Relaxed structures: Ta3AlC2

Biaxial strain was applied to Ta3AlC2 in the (0001) plane. Positive strain is tensile. The atoms and the rest of the lattice relaxed, so that the only stress is the imposed one.

Ta3AlC2 (P63/mmc), -2% biaxial strain in the (0001) plane, relaxed in PBE (VASP):
{"group": "P6_3/mmc", "cell": {"a": 3.039, "c": 19.53}, "sites": [["Al", "2b", 0, 0, 0.25], ["C", "4f", "1/3", "2/3", 0.5682], ["Ta", "2a", 0, 0, 0], ["Ta", "4f", "1/3", "2/3", 0.1342]]}

Ta3AlC2 (P63/mmc), -1% biaxial strain in the (0001) plane, relaxed in PBE (VASP):
{"group": "P6_3/mmc", "cell": {"a": 3.07, "c": 19.406}, "sites": [["Al", "2b", 0, 0, 0.25], ["C", "4f", "1/3", "2/3", 0.5683], ["Ta", "2a", 0, 0, 0], ["Ta", "4f", "1/3", "2/3", 0.1341]]}

Ta3AlC2 (P63/mmc), +1% biaxial strain in the (0001) plane, relaxed in PBE (VASP):
{"group": "P6_3/mmc", "cell": {"a": 3.132, "c": 19.145}, "sites": [["Al", "2b", 0, 0, 0.25], ["C", "4f", "1/3", "2/3", 0.5685], ["Ta", "2a", 0, 0, 0], ["Ta", "4f", "1/3", "2/3", 0.134]]}

Ta3AlC2 (P63/mmc), +2% biaxial strain in the (0001) plane, relaxed in PBE (VASP):
{"group": "P6_3/mmc", "cell": {"a": 3.163, "c": 18.987}, "sites": [["Al", "2b", 0, 0, 0.25], ["C", "4f", "1/3", "2/3", 0.5687], ["Ta", "2a", 0, 0, 0], ["Ta", "4f", "1/3", "2/3", 0.1339]]}

Ta3AlC2 (P63/mmc), +2% biaxial strain in the (0001) plane, other dimensions held, relaxed in PBE (VASP):
{"group": "P6_3/mmc", "cell": {"a": 3.163, "c": 19.282}, "sites": [["Al", "2b", 0, 0, 0.25], ["C", "4f", "1/3", "2/3", 0.5682], ["Ta", "2a", 0, 0, 0], ["Ta", "4f", "1/3", "2/3", 0.1331]]}
